Relaxed structures: CuAlSe2

In CuAlSe2, one Al atom in 8 was replaced by Be or Si. All runs used one cell of 32 atoms, in which the atoms and the lattice relaxed.

CuAlSe2 (I-42d), relaxed in LDA (GPAW):
{"group": "I-42d", "cell": {"a": 5.508, "c": 10.937}, "sites": [["Al", "4b", 0, 0, 0.5], ["Cu", "4a", 0, 0, 0], ["Se", "8d", 0.2463, 0.25, 0.125]]}

Be substituting for Al in CuAlSe2 (I-42d), 1 in 8, relaxed in LDA (GPAW):
{"group": "I-4", "cell": {"a": 7.73, "c": 21.815}, "sites": [["Al", "2b", 0, 0, 0.5], ["Al", "2c", 0, 0.5, 0.25], ["Al", "2d", 0, 0.5, 0.75], ["Al", "8g", 0.2428, 0.7524, 0.1223], ["Be", "2a", 0, 0, 0], ["Cu", "4e", 0, 0, 0.2515], ["Cu", "4f", 0, 0.5, 0.0028], ["Cu", "8g", 0.2438, 0.2495, 0.1234], ["Se", "8g", 0.001, 0.7507, 0.3141], ["Se", "8g", 0.0027, 0.7537, 0.8125], ["Se", "8g", 0.0028, 0.2539, 0.5624], ["Se", "8g", 0.0033, 0.2375, 0.0578]]}

Si substituting for Al in CuAlSe2 (I-42d), 1 in 8, relaxed in LDA (GPAW):
{"group": "I-4", "cell": {"a": 7.802, "c": 21.907}, "sites": [["Al", "2b", 0, 0, 0.5], ["Al", "2c", 0, 0.5, 0.25], ["Al", "2d", 0, 0.5, 0.75], ["Al", "8g", 0.2459, 0.2501, 0.3744], ["Cu", "4e", 0, 0, 0.2488], ["Cu", "4f", 0, 0.5, 0.5013], ["Cu", "8g", 0.2488, 0.249, 0.1249], ["Se", "8g", 0.0002, 0.7511, 0.8131], ["Se", "8g", 0.0013, 0.2506, 0.5629], ["Se", "8g", 0.0019, 0.2585, 0.0628], ["Se", "8g", 0.0046, 0.7534, 0.3115], ["Si", "2a", 0, 0, 0]]}
